Relaxed structures: GaAl3N4

In GaAl3N4, a fraction x of the Al atoms was replaced by In. Every composition used one cell of 16 atoms with 6 of these sites, and the atoms and the lattice relaxed.

GaAl3N4 (Pmn21), relaxed in r2SCAN (our DFT code):
{"group": "Pmn2_1", "cell": {"a": 6.248, "b": 5.41, "c": 5.039}, "sites": [["Al", "2a", 0, 0.1686, 0.5004], ["Al", "4b", 0.2499, 0.6661, 0.5005], ["Ga", "2a", 0, 0.8339, 0], ["N", "2a", 0, 0.1752, 0.1241], ["N", "2a", 0, 0.8349, 0.6102], ["N", "4b", 0.2444, 0.3369, 0.6242]]}

GaAl3N4 (Pmn21), relaxed in PBEsol (our DFT code):
{"group": "Pmn2_1", "cell": {"a": 6.257, "b": 5.418, "c": 5.045}, "sites": [["Al", "2a", 0, 0.1683, 0.5005], ["Al", "4b", 0.2499, 0.6661, 0.5007], ["Ga", "2a", 0, 0.8339, 0.9999], ["N", "2a", 0, 0.1746, 0.1238], ["N", "2a", 0, 0.8347, 0.6107], ["N", "4b", 0.2448, 0.3366, 0.624]]}

GaAl3N4 (Pmn21), relaxed in BEEF-vdW (VASP):
{"group": "Pmn2_1", "cell": {"a": 6.304, "b": 5.459, "c": 5.09}, "sites": [["Al", "2a", 0, 0.1689, 0.5002], ["Al", "4b", 0.2498, 0.666, 0.5003], ["Ga", "2a", 0, 0.8339, 0.0003], ["N", "2a", 0, 0.1769, 0.1247], ["N", "2a", 0, 0.8352, 0.6085], ["N", "4b", 0.2433, 0.3376, 0.6249]]}

GaAl3N4 (Pmn21), relaxed in r2SCAN+D3(BJ)-ATM (our DFT code):
{"group": "Pmn2_1", "cell": {"a": 6.234, "b": 5.399, "c": 5.027}, "sites": [["Al", "2a", 0, 0.1686, 0.5005], ["Al", "4b", 0.2499, 0.6661, 0.5006], ["Ga", "2a", 0, 0.8339, 0], ["N", "2a", 0, 0.1752, 0.124], ["N", "2a", 0, 0.8349, 0.6101], ["N", "4b", 0.2444, 0.3369, 0.6242]]}

Ga2Al5InN8 (Pm), relaxed in PBEsol (our DFT code):
{"group": "Pm", "cell": {"a": 5.135, "b": 6.367, "c": 5.502, "beta": 90.16}, "sites": [["Al", "1b", 0.9981, 0.5, 0.1661], ["Al", "2c", 0.0012, 0.2564, 0.6628], ["Al", "2c", 0.4986, 0.2571, 0.3336], ["Ga", "1a", 0.001, 0, 0.1767], ["Ga", "1b", 0.5007, 0.5, 0.8333], ["In", "1a", 0.4991, 0, 0.8325], ["N", "1a", 0.3812, 0, 0.2019], ["N", "1a", 0.9185, 0, 0.826], ["N", "1b", 0.3727, 0.5, 0.1667], ["N", "1b", 0.8839, 0.5, 0.8354], ["N", "2c", 0.367, 0.2688, 0.6489], ["N", "2c", 0.8714, 0.2575, 0.3355]]}

Ga2Al5InN8 (Pm), relaxed in BEEF-vdW (VASP):
{"group": "Pm", "cell": {"a": 5.187, "b": 6.423, "c": 5.555, "beta": 90.17}, "sites": [["Al", "1b", 0.9981, 0.5, 0.1665], ["Al", "2c", 0.0017, 0.2568, 0.6624], ["Al", "2c", 0.4986, 0.2573, 0.334], ["Ga", "1a", 0.0013, 0, 0.177], ["Ga", "1b", 0.5007, 0.5, 0.8332], ["In", "1a", 0.4987, 0, 0.8321], ["N", "1a", 0.383, 0, 0.2036], ["N", "1a", 0.9197, 0, 0.8235], ["N", "1b", 0.3718, 0.5, 0.1683], ["N", "1b", 0.886, 0.5, 0.8358], ["N", "2c", 0.3656, 0.2691, 0.647], ["N", "2c", 0.8703, 0.2592, 0.3366]]}

GaAlIn2N4 (Pc), relaxed in r2SCAN (our DFT code):
{"group": "Pc", "cell": {"a": 5.404, "b": 5.757, "c": 8.597, "beta": 128.87}, "sites": [["Al", "2a", 0.2511, 0.3263, 0.2495], ["Ga", "2a", 0.0022, 0.1732, 0.5008], ["In", "2a", 0.4976, 0.1611, 0.9984], ["In", "2a", 0.75, 0.3412, 0.7511], ["N", "2a", 0.1345, 0.3576, 0.7334], ["N", "2a", 0.3407, 0.1883, 0.4787], ["N", "2a", 0.6171, 0.3129, 0.2667], ["N", "2a", 0.9226, 0.1539, 0.0215]]}

GaAlIn2N4 (Pc), relaxed in PBEsol (our DFT code):
{"group": "Pc", "cell": {"a": 5.404, "b": 5.752, "c": 8.588, "beta": 128.92}, "sites": [["Al", "2a", 0.2509, 0.3267, 0.2494], ["Ga", "2a", 0.0023, 0.1728, 0.5008], ["In", "2a", 0.4981, 0.1613, 0.9985], ["In", "2a", 0.7504, 0.3409, 0.751], ["N", "2a", 0.134, 0.3567, 0.7337], ["N", "2a", 0.3413, 0.1877, 0.4793], ["N", "2a", 0.6175, 0.3134, 0.2664], ["N", "2a", 0.9213, 0.1541, 0.0209]]}

GaAlIn2N4 (Pc), relaxed in BEEF-vdW (VASP):
{"group": "Pc", "cell": {"a": 5.481, "b": 5.827, "c": 8.71, "beta": 128.92}, "sites": [["Al", "2a", 0.2513, 0.3262, 0.2495], ["Ga", "2a", 0.0023, 0.1734, 0.5007], ["In", "2a", 0.4979, 0.1615, 0.9985], ["In", "2a", 0.7501, 0.3412, 0.751], ["N", "2a", 0.1347, 0.3592, 0.7334], ["N", "2a", 0.3401, 0.1886, 0.4776], ["N", "2a", 0.6154, 0.3129, 0.2667], ["N", "2a", 0.9239, 0.1545, 0.0226]]}

GaAlIn2N4 (Pc), relaxed in r2SCAN+D3(BJ)-ATM (our DFT code):
{"group": "Pc", "cell": {"a": 5.391, "b": 5.743, "c": 8.578, "beta": 128.87}, "sites": [["Al", "2a", 0.251, 0.3263, 0.2494], ["Ga", "2a", 0.0022, 0.1731, 0.5008], ["In", "2a", 0.4976, 0.1611, 0.9984], ["In", "2a", 0.7501, 0.3412, 0.7511], ["N", "2a", 0.1345, 0.3576, 0.7334], ["N", "2a", 0.3407, 0.1884, 0.4787], ["N", "2a", 0.6171, 0.3128, 0.2667], ["N", "2a", 0.9227, 0.154, 0.0215]]}

Ga2AlIn5N8 (P1), relaxed in r2SCAN (our DFT code):
16
Lattice="6.8095 0.0014 0.0017 0.0012 5.8692 -0.0024 0.0014 -0.0022 5.486" pbc="T T T"
In 1.693 1.936 0.011
Al 5.108 1.934 0.001
In 3.477 4.952 0.006
N 6.64 0.91 0.563
N 5.231 3.766 0.566
N 1.608 4.024 0.588
N 3.566 1.118 0.775
Ga 3.445 1.017 2.742
In 6.748 0.954 2.748
In 1.716 3.944 2.743
In 5.103 3.855 2.737
N 1.801 1.881 3.328
N 3.436 5.047 3.333
N 6.791 4.855 3.541
N 4.982 1.887 3.586
Ga 6.769 4.872 5.473

Ga2AlIn5N8 (P1), relaxed in PBEsol (our DFT code):
16
Lattice="6.7949 0.0015 0.0018 0.0013 5.8602 -0.0023 0.0014 -0.0022 5.4838" pbc="T T T"
In 1.69 1.934 0.009
Al 5.098 1.932 0
In 3.467 4.943 0.004
N 6.631 0.909 0.566
N 5.218 3.765 0.569
N 1.606 4.015 0.591
N 3.554 1.112 0.774
Ga 3.436 1.014 2.739
In 6.735 0.954 2.744
In 1.712 3.937 2.741
In 5.093 3.851 2.734
N 1.795 1.88 3.33
N 3.428 5.037 3.335
N 6.777 4.85 3.54
N 4.973 1.886 3.58
Ga 6.755 4.867 5.473

Ga2AlIn5N8 (P1), relaxed in BEEF-vdW (VASP):
16
Lattice="6.901 0.0019 0.0018 0.0016 5.9469 -0.0018 0.0014 -0.0017 5.5704" pbc="T T T"
In 1.717 1.963 0.01
In 3.521 5.016 0.005
N 6.721 0.928 0.572
N 5.299 3.806 0.576
N 1.626 4.079 0.602
N 3.623 1.135 0.785
Ga 3.496 1.031 2.782
In 6.841 0.969 2.789
In 5.173 3.906 2.779
In 1.738 3.998 2.785
N 1.828 1.908 3.381
N 3.482 5.113 3.386
N 6.882 4.921 3.595
N 5.051 1.913 3.651
Al 5.179 1.958 5.57
Ga 6.856 4.938 5.555

GaIn3N4 (Pmn21), relaxed in r2SCAN (our DFT code):
{"group": "Pmn2_1", "cell": {"a": 6.905, "b": 5.981, "c": 5.586}, "sites": [["Ga", "2a", 0, 0.8302, 0.9985], ["In", "2a", 0, 0.158, 0.5007], ["In", "4b", 0.2488, 0.3303, 0], ["N", "2a", 0, 0.1395, 0.1125], ["N", "2a", 0, 0.8267, 0.6495], ["N", "4b", 0.234, 0.6763, 0.1115]]}

GaIn3N4 (Pmn21), relaxed in PBEsol (our DFT code):
{"group": "Pmn2_1", "cell": {"a": 6.889, "b": 5.967, "c": 5.58}, "sites": [["Ga", "2a", 0, 0.8303, 0.9985], ["In", "2a", 0, 0.1584, 0.5004], ["In", "4b", 0.2488, 0.3304, 0.9997], ["N", "2a", 0, 0.14, 0.1128], ["N", "2a", 0, 0.8269, 0.6492], ["N", "4b", 0.2342, 0.6761, 0.1119]]}

GaIn3N4 (Pmn21), relaxed in BEEF-vdW (VASP):
{"group": "Pmn2_1", "cell": {"a": 7.004, "b": 6.066, "c": 5.679}, "sites": [["Ga", "2a", 0, 0.83, 0.9982], ["In", "2a", 0, 0.1581, 0.5003], ["In", "4b", 0.2489, 0.3302, 0.9998], ["N", "2a", 0, 0.1396, 0.1127], ["N", "2a", 0, 0.8268, 0.6495], ["N", "4b", 0.234, 0.6761, 0.112]]}
